Relaxed structures: MgInSnBi

Films of MgInSnBi with (110) faces were cut to different thicknesses. Each has the bulk's composition, and bare surfaces. Indices refer to the conventional cell of the ordered crystal (P4mm). The in-plane lattice was held at the bulk's, and all atoms relaxed.

MgInSnBi (P4mm), relaxed in PBEsol:
{"group": "P4mm", "cell": {"a": 3.436, "c": 8.839}, "sites": [["Bi", "1b", 0.5, 0.5, 0.7585], ["In", "1a", 0, 0, 0.4737], ["Mg", "1a", 0, 0, 0.0032], ["Sn", "1b", 0.5, 0.5, 0.2249]]}

The (110) surface of MgInSnBi (P4mm), 7.3 Å film, relaxed in r2SCAN:
12
Lattice="8.9872 0 0 0 4.8959 0 0 0 17.8602" pbc="T T F"
Sn 7.072 0 6.484
In 4.888 2.448 6.45
Bi 1.891 0 6.569
Mg 8.949 2.448 6.636
In 4.696 0 8.93
Mg 8.979 0 8.93
Bi 2.244 2.448 8.93
Sn 6.954 2.448 8.93
Mg 8.949 2.448 11.224
Bi 1.891 0 11.292
Sn 7.072 0 11.376
In 4.888 2.448 11.41

The (110) surface of MgInSnBi (P4mm), 7.3 Å film, relaxed in PBEsol:
12
Lattice="8.8381 0 0 0 4.8602 0 0 0 17.8602" pbc="T T F"
Sn 6.902 0 6.527
In 4.692 2.43 6.49
Bi 2.003 0 6.604
Mg 8.809 2.43 6.578
Mg 0.011 0 8.93
In 4.619 0 8.93
Bi 2.217 2.43 8.93
Sn 6.842 2.43 8.93
Bi 2.003 0 11.256
Sn 6.902 0 11.333
Mg 8.809 2.43 11.282
In 4.692 2.43 11.371

The (110) surface of MgInSnBi (P4mm), 9.7 Å film, relaxed in r2SCAN:
16
Lattice="8.9872 0 0 0 4.8959 0 0 0 20.2903" pbc="T T F"
Bi 1.494 0 6.341
In 4.996 2.448 6.438
Sn 7.269 0 6.497
Mg 8.963 2.448 6.768
In 4.699 0 8.727
Mg 0.058 0 9.046
Bi 2.288 2.448 9.018
Sn 6.895 2.448 9.013
Mg 0.058 2.448 11.244
Bi 2.288 0 11.273
Sn 6.895 0 11.277
In 4.699 2.448 11.564
Mg 8.963 0 13.523
Sn 7.269 2.448 13.793
In 4.996 0 13.852
Bi 1.494 2.448 13.949

The (110) surface of MgInSnBi (P4mm), 9.7 Å film, relaxed in PBEsol:
16
Lattice="8.8381 0 0 0 4.8602 0 0 0 20.2903" pbc="T T F"
Bi 1.865 0 6.542
In 4.516 2.43 6.526
Mg 0.066 2.43 6.567
Sn 6.976 0 6.656
In 4.629 0 8.862
Sn 6.839 2.43 8.889
Mg 0.045 0 9.021
Bi 2.279 2.43 8.986
Bi 2.279 0 11.305
Mg 0.045 2.43 11.269
Sn 6.839 0 11.402
In 4.629 2.43 11.428
Sn 6.976 2.43 13.634
Mg 0.066 0 13.723
Bi 1.865 2.43 13.749
In 4.516 0 13.765

The (110) surface of MgInSnBi (P4mm), 12.2 Å film, relaxed in r2SCAN:
20
Lattice="8.9872 0 0 0 4.8959 0 0 0 22.7204" pbc="T T F"
Bi 1.62 0 6.49
Sn 7.266 0 6.578
In 5.093 2.448 6.584
Mg 8.967 2.448 6.665
In 4.686 0 8.752
Bi 2.275 2.448 8.923
Mg 8.982 0 9.105
Sn 7.025 2.448 9.053
Bi 2.048 0 11.36
Sn 6.646 0 11.36
Mg 0.009 2.448 11.36
In 4.605 2.448 11.36
Mg 8.982 0 13.616
Sn 7.025 2.448 13.668
Bi 2.275 2.448 13.798
In 4.686 0 13.969
Sn 7.266 0 16.142
In 5.093 2.448 16.136
Mg 8.967 2.448 16.055
Bi 1.62 0 16.23

The (110) surface of MgInSnBi (P4mm), 12.2 Å film, relaxed in PBEsol:
20
Lattice="8.8381 0 0 0 4.8602 0 0 0 22.7204" pbc="T T F"
In 4.766 2.43 6.498
Sn 6.916 0 6.622
Mg 8.762 2.43 6.595
Bi 2.029 0 6.66
In 4.641 0 8.892
Bi 2.216 2.43 8.861
Mg 8.826 0 8.995
Sn 6.847 2.43 9.012
Bi 2.047 0 11.36
Sn 6.775 0 11.36
Mg 0.006 2.43 11.36
In 4.561 2.43 11.36
Mg 8.826 0 13.725
Sn 6.847 2.43 13.708
In 4.641 0 13.829
Bi 2.216 2.43 13.859
Bi 2.029 0 16.061
Sn 6.916 0 16.098
Mg 8.762 2.43 16.125
In 4.766 2.43 16.222

The (110) surface of MgInSnBi (P4mm), 14.6 Å film, relaxed in r2SCAN:
24
Lattice="8.9872 0 0 0 4.8959 0 0 0 25.1506" pbc="T T F"
In 4.673 2.448 6.399
Bi 1.867 0 6.49
Sn 7.084 0 6.624
Mg 0.018 2.448 6.593
In 4.667 0 8.804
Bi 2.191 2.448 8.899
Sn 6.957 2.448 8.876
Mg 0.007 0 8.991
Bi 2.152 0 11.252
Mg 0.083 2.448 11.315
In 4.745 2.448 11.293
Sn 7.069 0 11.503
Sn 7.069 2.448 13.647
Mg 0.083 0 13.835
In 4.745 0 13.858
Bi 2.152 2.448 13.899
Mg 0.007 2.448 16.159
Bi 2.191 0 16.252
Sn 6.957 0 16.275
In 4.667 2.448 16.346
Sn 7.084 2.448 18.527
Mg 0.018 0 18.557
Bi 1.867 2.448 18.661
In 4.673 0 18.751

The (110) surface of MgInSnBi (P4mm), 14.6 Å film, relaxed in PBEsol:
24
Lattice="8.8381 0 0 0 4.8602 0 0 0 25.1506" pbc="T T F"
In 4.624 2.43 6.473
Bi 1.988 0 6.561
Sn 6.926 0 6.634
Mg 8.831 2.43 6.557
In 4.593 0 8.854
Bi 2.189 2.43 8.891
Sn 6.836 2.43 8.944
Mg 0.012 0 8.976
Bi 2.135 0 11.28
Mg 0.048 2.43 11.344
In 4.603 2.43 11.341
Sn 6.879 0 11.445
Sn 6.879 2.43 13.706
Mg 0.048 0 13.806
In 4.603 0 13.809
Bi 2.135 2.43 13.871
Sn 6.836 0 16.207
Mg 0.012 2.43 16.174
Bi 2.189 0 16.26
In 4.593 2.43 16.296
Sn 6.926 2.43 18.517
Mg 8.831 0 18.594
Bi 1.988 2.43 18.589
In 4.624 0 18.678
